Relaxed structures: Cd3HgZn2Te6

In Cd3HgZn2Te6, a fraction x of the Te atoms was replaced by Se. Every composition used one cell of 12 atoms with 6 of these sites, and the atoms and the lattice relaxed.

Cd3HgZn2Te6 (Cm), relaxed in optPBE-vdW (VASP):
{"group": "Cm", "cell": {"a": 20.025, "b": 4.597, "c": 9.209, "beta": 103.27}, "sites": [["Cd", "2a", 0.0003, 0.5, 0.2576], ["Cd", "2a", 0.3306, 0.5, 0.4265], ["Cd", "2a", 0.3367, 0.5, 0.9067], ["Hg", "2a", 0.1666, 0, 0.078], ["Te", "2a", 0.0779, 0.5, 0.0305], ["Te", "2a", 0.0874, 0.5, 0.5537], ["Te", "2a", 0.2429, 0, 0.3859], ["Te", "2a", 0.2489, 0, 0.8589], ["Te", "2a", 0.413, 0.5, 0.2102], ["Te", "2a", 0.4283, 0.5, 0.7088], ["Zn", "2a", 0.004, 0.5, 0.747], ["Zn", "2a", 0.1635, 0, 0.5863]]}

Cd3HgZn2Te6 (Cm), relaxed in r2SCAN+SOC (our DFT code):
{"group": "Cm", "cell": {"a": 19.75, "b": 4.525, "c": 9.066, "beta": 103.24}, "sites": [["Cd", "2a", 0.0008, 0.5, 0.2571], ["Cd", "2a", 0.3305, 0.5, 0.4262], ["Cd", "2a", 0.3363, 0.5, 0.9069], ["Hg", "2a", 0.1664, 0, 0.0781], ["Te", "2a", 0.0787, 0.5, 0.0302], ["Te", "2a", 0.0875, 0.5, 0.5541], ["Te", "2a", 0.2423, 0, 0.3849], ["Te", "2a", 0.2482, 0, 0.8596], ["Te", "2a", 0.4133, 0.5, 0.2102], ["Te", "2a", 0.4284, 0.5, 0.7091], ["Zn", "2a", 0.0041, 0.5, 0.7471], ["Zn", "2a", 0.1634, 0, 0.5866]]}

Cd3HgZn2Te6 (Cm), relaxed in HSEsol (our DFT code):
{"group": "Cm", "cell": {"a": 19.56, "b": 4.474, "c": 8.962, "beta": 103.23}, "sites": [["Cd", "2a", 0.0008, 0.5, 0.2564], ["Cd", "2a", 0.3307, 0.5, 0.4258], ["Cd", "2a", 0.3361, 0.5, 0.9077], ["Hg", "2a", 0.1666, 0, 0.0785], ["Te", "2a", 0.0791, 0.5, 0.0309], ["Te", "2a", 0.0872, 0.5, 0.5532], ["Te", "2a", 0.2429, 0, 0.3845], ["Te", "2a", 0.2484, 0, 0.8602], ["Te", "2a", 0.4135, 0.5, 0.2103], ["Te", "2a", 0.4276, 0.5, 0.7093], ["Zn", "2a", 0.0036, 0.5, 0.7472], ["Zn", "2a", 0.1634, 0, 0.586]]}

Cd3HgZn2Te6 (Cm), relaxed in LDA (CP2K):
{"group": "Cm", "cell": {"a": 19.434, "b": 4.46, "c": 8.93, "beta": 103.26}, "sites": [["Cd", "2a", 0.1635, 0, 0.0938], ["Cd", "2a", 0.1694, 0, 0.5734], ["Cd", "2a", 0.4994, 0, 0.7429], ["Hg", "2a", 0.3333, 0.5, 0.9211], ["Te", "2a", 0.0713, 0, 0.291], ["Te", "2a", 0.087, 0, 0.79], ["Te", "2a", 0.2515, 0.5, 0.141], ["Te", "2a", 0.2574, 0.5, 0.6139], ["Te", "2a", 0.4124, 0, 0.4459], ["Te", "2a", 0.4217, 0, 0.9701], ["Zn", "2a", 0.3369, 0.5, 0.4135], ["Zn", "2a", 0.4962, 0, 0.2535]]}

Cd3HgZn2Te5Se (Cm), relaxed in PBEsol (our DFT code):
{"group": "Cm", "cell": {"a": 19.316, "b": 4.448, "c": 8.897, "beta": 103.4}, "sites": [["Cd", "2a", 0.1681, 0, 0.5758], ["Cd", "2a", 0.1731, 0, 0.0996], ["Cd", "2a", 0.4978, 0, 0.7435], ["Hg", "2a", 0.3294, 0.5, 0.927], ["Se", "2a", 0.2518, 0.5, 0.1421], ["Te", "2a", 0.0742, 0, 0.2868], ["Te", "2a", 0.0878, 0, 0.7974], ["Te", "2a", 0.257, 0.5, 0.6129], ["Te", "2a", 0.4113, 0, 0.4417], ["Te", "2a", 0.4187, 0, 0.9709], ["Zn", "2a", 0.3331, 0.5, 0.4], ["Zn", "2a", 0.4977, 0, 0.2523]]}

Cd3HgZn2Te5Se (Cm), relaxed in r2SCAN (our DFT code):
{"group": "Cm", "cell": {"a": 19.504, "b": 4.485, "c": 8.984, "beta": 103.41}, "sites": [["Cd", "2a", 0.168, 0, 0.5757], ["Cd", "2a", 0.1733, 0, 0.1003], ["Cd", "2a", 0.4978, 0, 0.7436], ["Hg", "2a", 0.3292, 0.5, 0.9265], ["Se", "2a", 0.252, 0.5, 0.1431], ["Te", "2a", 0.074, 0, 0.2869], ["Te", "2a", 0.088, 0, 0.7978], ["Te", "2a", 0.2571, 0.5, 0.6122], ["Te", "2a", 0.4114, 0, 0.4413], ["Te", "2a", 0.4186, 0, 0.971], ["Zn", "2a", 0.3332, 0.5, 0.3996], ["Zn", "2a", 0.4974, 0, 0.2519]]}

Cd3HgZn2Te5Se (Cm), relaxed in optPBE-vdW (VASP):
{"group": "Cm", "cell": {"a": 19.78, "b": 4.554, "c": 9.124, "beta": 103.44}, "sites": [["Cd", "2a", 0.1682, 0, 0.5764], ["Cd", "2a", 0.1726, 0, 0.1001], ["Cd", "2a", 0.498, 0, 0.7434], ["Hg", "2a", 0.3293, 0.5, 0.9261], ["Se", "2a", 0.2515, 0.5, 0.1427], ["Te", "2a", 0.0743, 0, 0.2878], ["Te", "2a", 0.088, 0, 0.7976], ["Te", "2a", 0.2569, 0.5, 0.6118], ["Te", "2a", 0.4114, 0, 0.4417], ["Te", "2a", 0.4192, 0, 0.971], ["Zn", "2a", 0.3331, 0.5, 0.3993], ["Zn", "2a", 0.4976, 0, 0.2523]]}

Cd3HgZn2Te5Se (Cm), relaxed in HSEsol (our DFT code):
{"group": "Cm", "cell": {"a": 19.324, "b": 4.434, "c": 8.872, "beta": 103.36}, "sites": [["Cd", "2a", 0.168, 0, 0.5765], ["Cd", "2a", 0.1734, 0, 0.0985], ["Cd", "2a", 0.4975, 0, 0.7443], ["Hg", "2a", 0.3294, 0.5, 0.9268], ["Se", "2a", 0.2519, 0.5, 0.1411], ["Te", "2a", 0.075, 0, 0.2867], ["Te", "2a", 0.0874, 0, 0.7974], ["Te", "2a", 0.2568, 0.5, 0.6138], ["Te", "2a", 0.4116, 0, 0.4421], ["Te", "2a", 0.418, 0, 0.9707], ["Zn", "2a", 0.333, 0.5, 0.4], ["Zn", "2a", 0.498, 0, 0.252]]}

Cd3HgZn2Te5Se (Cm), relaxed in LDA (CP2K):
{"group": "Cm", "cell": {"a": 19.193, "b": 4.418, "c": 8.842, "beta": 103.42}, "sites": [["Cd", "2a", 0.1682, 0, 0.575], ["Cd", "2a", 0.1731, 0, 0.0999], ["Cd", "2a", 0.4977, 0, 0.7437], ["Hg", "2a", 0.3285, 0.5, 0.9277], ["Se", "2a", 0.2519, 0.5, 0.1434], ["Te", "2a", 0.0739, 0, 0.2863], ["Te", "2a", 0.088, 0, 0.7973], ["Te", "2a", 0.2574, 0.5, 0.6126], ["Te", "2a", 0.4115, 0, 0.441], ["Te", "2a", 0.4185, 0, 0.9709], ["Zn", "2a", 0.3336, 0.5, 0.4006], ["Zn", "2a", 0.4977, 0, 0.2517]]}

Cd3HgZn2Te3Se3 (Cm), relaxed in PBEsol (our DFT code):
{"group": "Cm", "cell": {"a": 18.974, "b": 4.356, "c": 8.658, "beta": 103.04}, "sites": [["Cd", "2a", 0.3272, 0.5, 0.416], ["Cd", "2a", 0.3397, 0.5, 0.9229], ["Cd", "2a", 0.4944, 0, 0.2486], ["Hg", "2a", 0.1593, 0, 0.0827], ["Se", "2a", 0.0755, 0.5, 0.0361], ["Se", "2a", 0.2449, 0, 0.3773], ["Se", "2a", 0.4138, 0.5, 0.2155], ["Te", "2a", 0.09, 0.5, 0.5467], ["Te", "2a", 0.2472, 0, 0.8646], ["Te", "2a", 0.4289, 0.5, 0.709], ["Zn", "2a", 0.0094, 0.5, 0.7585], ["Zn", "2a", 0.1698, 0, 0.5721]]}

Cd3HgZn2Te3Se3 (Cm), relaxed in r2SCAN (our DFT code):
{"group": "Cm", "cell": {"a": 19.16, "b": 4.39, "c": 8.727, "beta": 102.98}, "sites": [["Cd", "2a", 0.327, 0.5, 0.416], ["Cd", "2a", 0.3399, 0.5, 0.9233], ["Cd", "2a", 0.4944, 0, 0.2486], ["Hg", "2a", 0.1593, 0, 0.0819], ["Se", "2a", 0.0753, 0.5, 0.0355], ["Se", "2a", 0.2446, 0, 0.3779], ["Se", "2a", 0.4138, 0.5, 0.2158], ["Te", "2a", 0.0901, 0.5, 0.5468], ["Te", "2a", 0.2473, 0, 0.8645], ["Te", "2a", 0.4291, 0.5, 0.709], ["Zn", "2a", 0.0096, 0.5, 0.7585], ["Zn", "2a", 0.1697, 0, 0.5723]]}

Cd3HgZn2Te3Se3 (Cm), relaxed in optPBE-vdW (VASP):
{"group": "Cm", "cell": {"a": 19.439, "b": 4.46, "c": 8.866, "beta": 102.98}, "sites": [["Cd", "2a", 0.3273, 0.5, 0.4165], ["Cd", "2a", 0.3399, 0.5, 0.9233], ["Cd", "2a", 0.4945, 0, 0.2494], ["Hg", "2a", 0.1597, 0, 0.0813], ["Se", "2a", 0.0749, 0.5, 0.0355], ["Se", "2a", 0.245, 0, 0.3783], ["Se", "2a", 0.4138, 0.5, 0.2157], ["Te", "2a", 0.0899, 0.5, 0.5469], ["Te", "2a", 0.2477, 0, 0.8638], ["Te", "2a", 0.4288, 0.5, 0.709], ["Zn", "2a", 0.0091, 0.5, 0.7582], ["Zn", "2a", 0.1696, 0, 0.572]]}

Cd3HgZn2Te3Se3 (Cm), relaxed in r2SCAN+SOC (our DFT code):
{"group": "Cm", "cell": {"a": 19.148, "b": 4.387, "c": 8.72, "beta": 102.99}, "sites": [["Cd", "2a", 0.0054, 0.5, 0.7517], ["Cd", "2a", 0.1603, 0, 0.0765], ["Cd", "2a", 0.1731, 0, 0.5844], ["Hg", "2a", 0.3407, 0.5, 0.918], ["Se", "2a", 0.0861, 0, 0.7842], ["Se", "2a", 0.2556, 0.5, 0.6228], ["Se", "2a", 0.4242, 0, 0.9642], ["Te", "2a", 0.071, 0, 0.2908], ["Te", "2a", 0.253, 0.5, 0.1351], ["Te", "2a", 0.41, 0, 0.4532], ["Zn", "2a", 0.3303, 0.5, 0.4278], ["Zn", "2a", 0.4904, 0, 0.2411]]}

Cd3HgZn2Te3Se3 (Cm), relaxed in HSEsol (our DFT code):
{"group": "Cm", "cell": {"a": 18.972, "b": 4.34, "c": 8.636, "beta": 103.04}, "sites": [["Cd", "2a", 0.3275, 0.5, 0.415], ["Cd", "2a", 0.3393, 0.5, 0.9232], ["Cd", "2a", 0.4946, 0, 0.2479], ["Hg", "2a", 0.1594, 0, 0.0835], ["Se", "2a", 0.0763, 0.5, 0.0369], ["Se", "2a", 0.2451, 0, 0.3766], ["Se", "2a", 0.4141, 0.5, 0.2151], ["Te", "2a", 0.0896, 0.5, 0.5462], ["Te", "2a", 0.2468, 0, 0.8657], ["Te", "2a", 0.4282, 0.5, 0.7091], ["Zn", "2a", 0.0093, 0.5, 0.759], ["Zn", "2a", 0.1699, 0, 0.5719]]}

Cd3HgZn2Te3Se3 (Cm), relaxed in LDA (CP2K):
{"group": "Cm", "cell": {"a": 18.844, "b": 4.326, "c": 8.597, "beta": 103.05}, "sites": [["Cd", "2a", 0.3274, 0.5, 0.4157], ["Cd", "2a", 0.3394, 0.5, 0.9224], ["Cd", "2a", 0.4945, 0, 0.2476], ["Hg", "2a", 0.1591, 0, 0.0852], ["Se", "2a", 0.0756, 0.5, 0.0353], ["Se", "2a", 0.2449, 0, 0.378], ["Se", "2a", 0.4138, 0.5, 0.2151], ["Te", "2a", 0.0901, 0.5, 0.5463], ["Te", "2a", 0.2467, 0, 0.865], ["Te", "2a", 0.4292, 0.5, 0.709], ["Zn", "2a", 0.0095, 0.5, 0.7575], ["Zn", "2a", 0.1698, 0, 0.5727]]}

Cd3HgZn2TeSe5 (Cm), relaxed in PBEsol (our DFT code):
{"group": "Cm", "cell": {"a": 18.525, "b": 4.254, "c": 8.499, "beta": 103.32}, "sites": [["Cd", "2a", 0.0036, 0.5, 0.7552], ["Cd", "2a", 0.1654, 0, 0.093], ["Cd", "2a", 0.1672, 0, 0.5728], ["Hg", "2a", 0.3344, 0.5, 0.9211], ["Se", "2a", 0.073, 0, 0.2865], ["Se", "2a", 0.0885, 0, 0.7934], ["Se", "2a", 0.2507, 0.5, 0.1379], ["Se", "2a", 0.2538, 0.5, 0.6154], ["Se", "2a", 0.4225, 0, 0.971], ["Te", "2a", 0.4124, 0, 0.4466], ["Zn", "2a", 0.0001, 0.5, 0.245], ["Zn", "2a", 0.3285, 0.5, 0.412]]}

Cd3HgZn2TeSe5 (Cm), relaxed in r2SCAN (our DFT code):
{"group": "Cm", "cell": {"a": 18.686, "b": 4.283, "c": 8.567, "beta": 103.31}, "sites": [["Cd", "2a", 0.0037, 0.5, 0.7555], ["Cd", "2a", 0.1653, 0, 0.0931], ["Cd", "2a", 0.1672, 0, 0.5724], ["Hg", "2a", 0.3341, 0.5, 0.9211], ["Se", "2a", 0.0727, 0, 0.2863], ["Se", "2a", 0.0888, 0, 0.7935], ["Se", "2a", 0.2507, 0.5, 0.1387], ["Se", "2a", 0.2539, 0.5, 0.6146], ["Se", "2a", 0.4227, 0, 0.9714], ["Te", "2a", 0.4124, 0, 0.4467], ["Zn", "2a", 0.3286, 0.5, 0.4119], ["Zn", "2a", 0.4998, 0, 0.2448]]}

Cd3HgZn2TeSe5 (Cm), relaxed in optPBE-vdW (VASP):
{"group": "Cm", "cell": {"a": 18.973, "b": 4.354, "c": 8.708, "beta": 103.31}, "sites": [["Cd", "2a", 0.3328, 0.5, 0.4272], ["Cd", "2a", 0.3349, 0.5, 0.907], ["Cd", "2a", 0.4963, 0, 0.2453], ["Hg", "2a", 0.166, 0, 0.079], ["Se", "2a", 0.0769, 0.5, 0.0287], ["Se", "2a", 0.2464, 0, 0.386], ["Se", "2a", 0.2496, 0, 0.8611], ["Se", "2a", 0.4113, 0.5, 0.2065], ["Se", "2a", 0.427, 0.5, 0.7131], ["Te", "2a", 0.0875, 0.5, 0.5531], ["Zn", "2a", 0.0001, 0.5, 0.7548], ["Zn", "2a", 0.1711, 0, 0.5881]]}

Cd3HgZn2TeSe5 (Cm), relaxed in HSEsol (our DFT code):
{"group": "Cm", "cell": {"a": 18.518, "b": 4.239, "c": 8.474, "beta": 103.3}, "sites": [["Cd", "2a", 0.0033, 0.5, 0.7558], ["Cd", "2a", 0.1657, 0, 0.0921], ["Cd", "2a", 0.1671, 0, 0.5737], ["Hg", "2a", 0.3344, 0.5, 0.9209], ["Se", "2a", 0.0738, 0, 0.2865], ["Se", "2a", 0.0881, 0, 0.7934], ["Se", "2a", 0.2509, 0.5, 0.1369], ["Se", "2a", 0.2537, 0.5, 0.6165], ["Se", "2a", 0.4218, 0, 0.9705], ["Te", "2a", 0.4126, 0, 0.4469], ["Zn", "2a", 0.0004, 0.5, 0.2446], ["Zn", "2a", 0.3283, 0.5, 0.4122]]}

Cd3HgZn2TeSe5 (Cm), relaxed in LDA (CP2K):
{"group": "Cm", "cell": {"a": 18.387, "b": 4.221, "c": 8.437, "beta": 103.31}, "sites": [["Cd", "2a", 0.3329, 0.5, 0.4276], ["Cd", "2a", 0.3344, 0.5, 0.9068], ["Cd", "2a", 0.4966, 0, 0.244], ["Hg", "2a", 0.1659, 0, 0.0798], ["Se", "2a", 0.0777, 0.5, 0.0283], ["Se", "2a", 0.2461, 0, 0.3851], ["Se", "2a", 0.249, 0, 0.8619], ["Se", "2a", 0.4114, 0.5, 0.2064], ["Se", "2a", 0.4273, 0.5, 0.7138], ["Te", "2a", 0.0876, 0.5, 0.5534], ["Zn", "2a", 0.1714, 0, 0.588], ["Zn", "2a", 0.4997, 0, 0.7547]]}

Cd3HgZn2Se6 (Cm), relaxed in HSE06 (our DFT code):
{"group": "Cm", "cell": {"a": 18.512, "b": 4.231, "c": 8.489, "beta": 103.21}, "sites": [["Cd", "2a", 0.1631, 0, 0.0931], ["Cd", "2a", 0.1696, 0, 0.5735], ["Cd", "2a", 0.4991, 0, 0.742], ["Hg", "2a", 0.3334, 0.5, 0.9224], ["Se", "2a", 0.071, 0, 0.2913], ["Se", "2a", 0.0868, 0, 0.7894], ["Se", "2a", 0.2516, 0.5, 0.1423], ["Se", "2a", 0.258, 0.5, 0.6134], ["Se", "2a", 0.4122, 0, 0.4449], ["Se", "2a", 0.4225, 0, 0.9712], ["Zn", "2a", 0.3368, 0.5, 0.413], ["Zn", "2a", 0.4959, 0, 0.2535]]}

Cd3HgZn2Se6 (Cm), relaxed in PBEsol (our DFT code):
{"group": "Cm", "cell": {"a": 18.297, "b": 4.19, "c": 8.41, "beta": 103.24}, "sites": [["Cd", "2a", 0.0007, 0.5, 0.2588], ["Cd", "2a", 0.3302, 0.5, 0.4276], ["Cd", "2a", 0.3375, 0.5, 0.9059], ["Hg", "2a", 0.1669, 0, 0.0773], ["Se", "2a", 0.0767, 0.5, 0.0284], ["Se", "2a", 0.0881, 0.5, 0.5558], ["Se", "2a", 0.2416, 0, 0.3875], ["Se", "2a", 0.2487, 0, 0.8564], ["Se", "2a", 0.4127, 0.5, 0.2107], ["Se", "2a", 0.4299, 0.5, 0.7084], ["Zn", "2a", 0.0043, 0.5, 0.7461], ["Zn", "2a", 0.1629, 0, 0.5871]]}

Cd3HgZn2Se6 (Cm), relaxed in r2SCAN (our DFT code):
{"group": "Cm", "cell": {"a": 18.441, "b": 4.216, "c": 8.479, "beta": 103.23}, "sites": [["Cd", "2a", 0.1623, 0, 0.094], ["Cd", "2a", 0.17, 0, 0.5724], ["Cd", "2a", 0.499, 0, 0.7408], ["Hg", "2a", 0.3329, 0.5, 0.9232], ["Se", "2a", 0.07, 0, 0.292], ["Se", "2a", 0.0875, 0, 0.7892], ["Se", "2a", 0.2513, 0.5, 0.1444], ["Se", "2a", 0.2589, 0.5, 0.6122], ["Se", "2a", 0.4119, 0, 0.4436], ["Se", "2a", 0.4235, 0, 0.9721], ["Zn", "2a", 0.3372, 0.5, 0.4126], ["Zn", "2a", 0.4955, 0, 0.2536]]}

Cd3HgZn2Se6 (Cm), relaxed in optPBE-vdW (VASP):
{"group": "Cm", "cell": {"a": 18.73, "b": 4.289, "c": 8.621, "beta": 103.25}, "sites": [["Cd", "2a", 0.0007, 0.5, 0.2593], ["Cd", "2a", 0.3301, 0.5, 0.4273], ["Cd", "2a", 0.3378, 0.5, 0.906], ["Hg", "2a", 0.1669, 0, 0.077], ["Se", "2a", 0.076, 0.5, 0.028], ["Se", "2a", 0.0881, 0.5, 0.5559], ["Se", "2a", 0.2416, 0, 0.3884], ["Se", "2a", 0.2491, 0, 0.856], ["Se", "2a", 0.4126, 0.5, 0.2108], ["Se", "2a", 0.4298, 0.5, 0.7078], ["Zn", "2a", 0.0043, 0.5, 0.7459], ["Zn", "2a", 0.1631, 0, 0.5877]]}

Cd3HgZn2Se6 (Cm), relaxed in r2SCAN+SOC (our DFT code):
{"group": "Cm", "cell": {"a": 18.43, "b": 4.214, "c": 8.47, "beta": 103.23}, "sites": [["Cd", "2a", 0.0011, 0.5, 0.2589], ["Cd", "2a", 0.33, 0.5, 0.4273], ["Cd", "2a", 0.3375, 0.5, 0.9061], ["Hg", "2a", 0.167, 0, 0.077], ["Se", "2a", 0.077, 0.5, 0.0281], ["Se", "2a", 0.088, 0.5, 0.5563], ["Se", "2a", 0.241, 0, 0.3872], ["Se", "2a", 0.2484, 0, 0.8561], ["Se", "2a", 0.4127, 0.5, 0.2108], ["Se", "2a", 0.4299, 0.5, 0.7083], ["Zn", "2a", 0.0045, 0.5, 0.7466], ["Zn", "2a", 0.1628, 0, 0.5873]]}

Cd3HgZn2Se6 (Cm), relaxed in HSEsol (our DFT code):
{"group": "Cm", "cell": {"a": 18.284, "b": 4.177, "c": 8.385, "beta": 103.21}, "sites": [["Cd", "2a", 0.001, 0.5, 0.2582], ["Cd", "2a", 0.3303, 0.5, 0.4268], ["Cd", "2a", 0.3371, 0.5, 0.9067], ["Hg", "2a", 0.1669, 0, 0.0776], ["Se", "2a", 0.0774, 0.5, 0.0288], ["Se", "2a", 0.0878, 0.5, 0.5553], ["Se", "2a", 0.2418, 0, 0.3866], ["Se", "2a", 0.2485, 0, 0.8574], ["Se", "2a", 0.413, 0.5, 0.2107], ["Se", "2a", 0.4291, 0.5, 0.7085], ["Zn", "2a", 0.0041, 0.5, 0.7464], ["Zn", "2a", 0.1629, 0, 0.5869]]}

Cd3HgZn2Se6 (Cm), relaxed in LDA (CP2K):
{"group": "Cm", "cell": {"a": 18.158, "b": 4.157, "c": 8.347, "beta": 103.25}, "sites": [["Cd", "2a", 0.0009, 0.5, 0.2583], ["Cd", "2a", 0.3302, 0.5, 0.428], ["Cd", "2a", 0.3373, 0.5, 0.9054], ["Hg", "2a", 0.1672, 0, 0.0781], ["Se", "2a", 0.0769, 0.5, 0.0279], ["Se", "2a", 0.088, 0.5, 0.5559], ["Se", "2a", 0.2414, 0, 0.3882], ["Se", "2a", 0.2484, 0, 0.8559], ["Se", "2a", 0.4125, 0.5, 0.2105], ["Se", "2a", 0.4302, 0.5, 0.7086], ["Zn", "2a", 0.0043, 0.5, 0.746], ["Zn", "2a", 0.1625, 0, 0.5869]]}
